Relaxed structures: Lu2S3

A uniaxial stress strained Lu2S3 along [11-20]. Positive strain is tensile. The atoms and the rest of the lattice relaxed, so that the only stress is the imposed one.

Lu2S3 (R-3c), -2% uniaxial strain along [11-20], relaxed in PBEsol (VASP):
{"group": "C2/c", "cell": {"a": 11.651, "b": 6.534, "c": 7.189, "beta": 122.84}, "sites": [["Lu", "8f", 0.1, 0.2518, 0.045], ["S", "4e", 0, 0.4399, 0.25], ["S", "8f", 0.1512, 0.0994, 0.7498]]}

Lu2S3 (R-3c), -1% uniaxial strain along [11-20], relaxed in PBEsol (VASP):
{"group": "C2/c", "cell": {"a": 11.6, "b": 6.601, "c": 7.162, "beta": 122.76}, "sites": [["Lu", "8f", 0.0994, 0.2508, 0.0457], ["S", "4e", 0, 0.443, 0.25], ["S", "8f", 0.1516, 0.0986, 0.7499]]}

Lu2S3 (R-3c), +1% uniaxial strain along [11-20], relaxed in PBEsol (VASP):
{"group": "C2/c", "cell": {"a": 11.5, "b": 6.734, "c": 7.104, "beta": 122.57}, "sites": [["Lu", "8f", 0.0983, 0.2493, 0.0473], ["S", "4e", 0, 0.4488, 0.25], ["S", "8f", 0.1524, 0.0975, 0.75]]}

Lu2S3 (R-3c), +2% uniaxial strain along [11-20], relaxed in PBEsol (VASP):
{"group": "C2/c", "cell": {"a": 11.455, "b": 6.801, "c": 7.073, "beta": 122.48}, "sites": [["Lu", "8f", 0.0979, 0.2486, 0.0481], ["S", "4e", 0, 0.4514, 0.25], ["S", "8f", 0.1526, 0.0971, 0.7498]]}

Lu2S3 (R-3c), +2% uniaxial strain along [11-20], other dimensions held, relaxed in PBEsol (VASP):
{"group": "C2/c", "cell": {"a": 11.549, "b": 6.801, "c": 7.133, "beta": 122.66}, "sites": [["Lu", "8f", 0.0981, 0.2491, 0.0475], ["S", "4e", 0, 0.4501, 0.25], ["S", "8f", 0.1522, 0.0973, 0.7503]]}
